Relaxed structures: Ag2GeS3

In Ag2GeS3, every Ge atom was replaced by Ti or Pb. Each began in the structure of Ag2GeS3, and the atoms and the lattice relaxed within its symmetry.

Ag2GeS3 (Cmc21), relaxed in r2SCAN (VASP):
{"group": "Cmc2_1", "cell": {"a": 11.802, "b": 7.032, "c": 6.449}, "sites": [["Ag", "8b", 0.1546, 0.1471, 0.499], ["Ge", "4a", 0, 0.3407, 0.0286], ["S", "4a", 0, 0.3588, 0.665], ["S", "8b", 0.1567, 0.1957, 0.1107]]}

Ag2TiS3 (Cmc21), relaxed in r2SCAN (VASP):
{"group": "Cmc2_1", "cell": {"a": 11.581, "b": 6.863, "c": 6.776}, "sites": [["Ag", "8b", 0.1571, 0.1757, 0.4833], ["S", "4a", 0, 0.3529, 0.683], ["S", "8b", 0.1567, 0.1725, 0.1166], ["Ti", "4a", 0, 0.3408, 0.0303]]}

Ag2PbS3 (Cmc21), relaxed in r2SCAN (VASP):
{"group": "Cmc2_1", "cell": {"a": 12.508, "b": 7.176, "c": 6.801}, "sites": [["Ag", "8b", 0.1697, 0.1637, 0.4973], ["Pb", "4a", 0, 0.3234, 0.9822], ["S", "4a", 0, 0.3279, 0.3689], ["S", "8b", 0.168, 0.1673, 0.8707]]}

Ag2TiS3 (Cmc21), held on the lattice of Ag2GeS3, relaxed in r2SCAN (VASP):
{"group": "Cmc2_1", "cell": {"a": 11.805, "b": 7.03, "c": 6.45}, "sites": [["Ag", "8b", 0.1645, 0.168, 0.4995], ["S", "4a", 0, 0.3541, 0.6632], ["S", "8b", 0.1541, 0.1749, 0.1131], ["Ti", "4a", 0, 0.3379, 0.0244]]}

Ag2TiS3 (Cmc21), held on the lattice of Ag2GeS3, relaxed in PBEsol (Quantum ESPRESSO):
{"group": "Cmc2_1", "cell": {"a": 11.675, "b": 6.898, "c": 6.431}, "sites": [["Ag", "8b", 0.1548, 0.1916, 0.4837], ["S", "4a", 0, 0.355, 0.6858], ["S", "8b", 0.1584, 0.1591, 0.1066], ["Ti", "4a", 0, 0.3318, 0.0466]]}
